Relaxed structures: RbFeTe2

One point defect at a time was put into RbFeTe2: Rb vacancy; Te vacancy. The perfect cell has 32 atoms. Its lattice was held, and the atoms relaxed.

A neutral Rb vacancy in RbFeTe2 (C2/c), 32-atom cell, spin-polarized, relaxed in PBE (VASP):
{"group": "C2", "cell": {"a": 16.735, "b": 13.016, "c": 11.641, "beta": 113.75}, "sites": [["Fe", "2a", 0, 0.566, 0], ["Fe", "2b", 0, 0.0611, 0.5], ["Fe", "4c", 0.1233, 0.5664, 0.8684], ["Fe", "4c", 0.13, 0.0585, 0.3864], ["Fe", "4c", 0.2447, 0.5619, 0.7379], ["Rb", "2b", 0, 0.7011, 0.5], ["Rb", "4c", 0.1195, 0.9375, 0.8854], ["Rb", "4c", 0.1245, 0.4191, 0.3638], ["Rb", "4c", 0.2453, 0.1979, 0.7567], ["Te", "4c", 0.0049, 0.1705, 0.6823], ["Te", "4c", 0.0124, 0.6781, 0.1853], ["Te", "4c", 0.1086, 0.452, 0.683], ["Te", "4c", 0.1241, 0.944, 0.2079], ["Te", "4c", 0.1345, 0.4543, 0.0512], ["Te", "4c", 0.1367, 0.9491, 0.571], ["Te", "4c", 0.2349, 0.6714, 0.552], ["Te", "4c", 0.2406, 0.1763, 0.0791]]}

A neutral Te vacancy in RbFeTe2 (C2/c), 32-atom cell, spin-polarized, relaxed in PBE (VASP):
31
Lattice="-6.3029 6.508 5.5032 -6.3029 -6.508 5.5032 3.4766 0 11.1094" pbc="T T T"
Fe -0.912 -0.329 1.548
Te -2.337 1.58 2.287
Fe -1.645 0.03 4.223
Te -3.59 -1.47 4.99
Te -0.903 1.447 6.181
Rb -6.885 -1.623 6.832
Fe -2.846 -0.03 6.95
Te -4.756 1.476 7.727
Te -2.108 -1.49 8.887
Te -10.015 -1.333 8.865
Te -6.005 5.035 8.904
Rb -7.998 1.847 9.613
Rb -4.027 -4.738 9.663
Fe -4.01 0.015 9.674
Rb 0.077 1.746 9.777
Te -5.917 -1.479 10.467
Te -3.262 1.478 11.611
Fe -5.181 -0.013 12.409
Rb -9.07 -1.873 12.471
Rb -1.123 -1.723 12.499
Rb -5.145 4.708 12.454
Te -2.994 -4.946 13.224
Te -7.128 1.445 13.219
Te -4.398 -1.46 14.344
Fe -6.294 0.029 15.176
Rb -2.172 1.833 15.186
Te -4.236 4.998 16.02
Te -8.134 -1.475 16.078
Te -5.479 1.52 17.073
Fe -7.346 0.055 17.958
Fe -8.735 -0.222 20.37
